Relaxed structures: Pt3In

Films of Pt3In with (311) faces were cut to different thicknesses. Each has the bulk's composition, and bare surfaces. The in-plane lattice was held at the bulk's, and all atoms relaxed.

The (311) surface of Pt3In (Pm-3m), 3.6 Å film, relaxed in r2SCAN:
12
Lattice="5.6769 0 0 -2.8384 9.414 0 0 0 15.4077" pbc="T T F"
In 0 8.231 5.371
Pt 2.838 8.07 5.72
Pt -1.338 6.439 7.13
Pt 1.338 6.439 7.13
Pt 0 4.279 7.704
In 2.838 4.279 7.704
Pt -1.419 8.986 7.704
Pt 1.419 8.986 7.704
Pt 1.338 2.119 8.278
Pt 4.338 2.119 8.278
Pt 2.838 0.488 9.688
In 0 0.327 10.037

The (311) surface of Pt3In (Pm-3m), 3.6 Å film, relaxed in PBEsol:
12
Lattice="5.6466 0 0 -2.8233 9.3639 0 0 0 15.4077" pbc="T T F"
In 0 8.189 5.382
Pt 2.823 8.021 5.726
Pt -1.332 6.404 7.133
Pt 1.332 6.404 7.133
Pt 0 4.256 7.704
In 2.823 4.256 7.704
Pt -1.412 8.938 7.704
Pt 1.412 8.938 7.704
Pt 1.332 2.109 8.274
Pt 4.314 2.109 8.274
Pt 2.823 0.492 9.681
In 0 0.324 10.025

The (311) surface of Pt3In (Pm-3m), 4.8 Å film, relaxed in r2SCAN:
16
Lattice="5.6769 0 0 -2.8384 9.414 0 0 0 16.6116" pbc="T T F"
In 0 7.124 6.33
In 2.838 4.404 6.722
Pt 2.838 7.043 6.707
Pt 1.323 2.189 7.23
Pt 4.354 2.189 7.23
Pt 0 4.581 7.216
Pt -1.362 9.058 7.751
Pt 1.362 9.058 7.751
Pt -1.362 6.347 8.861
Pt 1.362 6.347 8.861
Pt 2.838 1.41 9.395
Pt 1.516 3.802 9.381
Pt 4.161 3.802 9.381
In 0 1.586 9.89
Pt 2.838 8.362 9.904
In 0 8.281 10.281

The (311) surface of Pt3In (Pm-3m), 4.8 Å film, relaxed in PBEsol:
16
Lattice="5.6466 0 0 -2.8233 9.3639 0 0 0 16.6116" pbc="T T F"
In 0 7.088 6.327
In 2.823 4.392 6.745
Pt 2.823 7.026 6.718
Pt 1.316 2.175 7.237
Pt 4.331 2.175 7.237
Pt 0 4.55 7.226
Pt -1.353 9.01 7.764
Pt 1.353 9.01 7.764
Pt -1.353 6.312 8.848
Pt 1.353 6.312 8.848
Pt 2.823 1.409 9.386
Pt 1.508 3.784 9.374
Pt 4.139 3.784 9.374
In 0 1.567 9.867
Pt 2.823 8.297 9.894
In 0 8.234 10.285

The (311) surface of Pt3In (Pm-3m), 6.0 Å film, relaxed in r2SCAN:
20
Lattice="5.6769 0 0 -2.8384 9.414 0 0 0 17.8155" pbc="T T F"
In 0 6.911 6.452
Pt 1.39 2.148 6.684
Pt 4.287 2.148 6.684
Pt 2.838 6.999 6.704
In 2.838 4.366 7.373
Pt 0 4.372 7.572
Pt -1.363 9.012 7.748
Pt 1.363 9.012 7.748
In 0 1.712 8.908
Pt 2.838 1.712 8.908
Pt -1.419 6.419 8.908
Pt 1.419 6.419 8.908
Pt 1.475 3.825 10.067
Pt 4.202 3.825 10.067
Pt 2.838 8.466 10.243
In 0 8.471 10.442
Pt 1.39 1.276 11.131
Pt 4.287 1.276 11.131
Pt 0 5.839 11.112
In 2.838 5.926 11.364

The (311) surface of Pt3In (Pm-3m), 6.0 Å film, relaxed in PBEsol:
20
Lattice="5.6466 0 0 -2.8233 9.3639 0 0 0 17.8155" pbc="T T F"
In 0 6.867 6.459
Pt 1.384 2.126 6.687
Pt 4.263 2.126 6.687
Pt 2.823 6.969 6.716
In 2.823 4.338 7.385
Pt 0 4.332 7.596
Pt -1.357 8.961 7.764
Pt 1.357 8.961 7.764
In 0 1.703 8.908
Pt 2.823 1.703 8.908
Pt -1.412 6.384 8.908
Pt 1.412 6.384 8.908
Pt 1.467 3.808 10.052
Pt 4.18 3.808 10.052
Pt 2.823 8.436 10.219
In 0 8.431 10.431
Pt 1.384 1.279 11.128
Pt 4.263 1.279 11.128
Pt 0 5.8 11.099
In 2.823 5.902 11.357

The (311) surface of Pt3In (Pm-3m), 7.2 Å film, relaxed in r2SCAN:
24
Lattice="5.6769 0 0 -2.8384 9.414 0 0 0 19.0194" pbc="T T F"
In 0 6.901 6.481
Pt 1.377 2.171 6.723
Pt 4.3 2.171 6.723
Pt 2.838 6.987 6.7
In 2.838 4.373 7.329
Pt 0 4.353 7.685
Pt -1.397 9.054 7.665
Pt 1.397 9.054 7.665
Pt -1.431 6.385 8.935
Pt 1.431 6.385 8.935
In 0 1.719 9.024
Pt 2.838 1.748 8.967
In 0 8.551 9.995
Pt 1.431 3.885 10.084
Pt 4.245 3.885 10.084
Pt 2.838 8.522 10.053
Pt 0 5.917 11.334
Pt 1.397 1.216 11.355
Pt 4.28 1.216 11.355
In 2.838 5.897 11.691
Pt 2.838 3.283 12.32
Pt -1.377 8.099 12.296
Pt 1.377 8.099 12.296
In 0 3.369 12.538

The (311) surface of Pt3In (Pm-3m), 7.2 Å film, relaxed in PBEsol:
24
Lattice="5.6466 0 0 -2.8233 9.3639 0 0 0 19.0194" pbc="T T F"
In 0 6.856 6.492
Pt 1.374 2.153 6.73
Pt 4.273 2.153 6.73
Pt 2.823 6.953 6.726
In 2.823 4.345 7.367
Pt 0 4.322 7.695
Pt -1.39 9.004 7.674
Pt 1.39 9.004 7.674
Pt -1.422 6.354 8.947
Pt 1.422 6.354 8.947
In 0 1.707 9.022
Pt 2.823 1.733 8.967
In 0 8.508 9.997
Pt 1.422 3.861 10.072
Pt 4.225 3.861 10.072
Pt 2.823 8.482 10.053
Pt 1.39 1.211 11.346
Pt 4.257 1.211 11.346
Pt 0 5.893 11.324
In 2.823 5.87 11.653
Pt 2.823 3.262 12.293
Pt -1.374 8.062 12.289
Pt 1.374 8.062 12.289
In 0 3.359 12.527
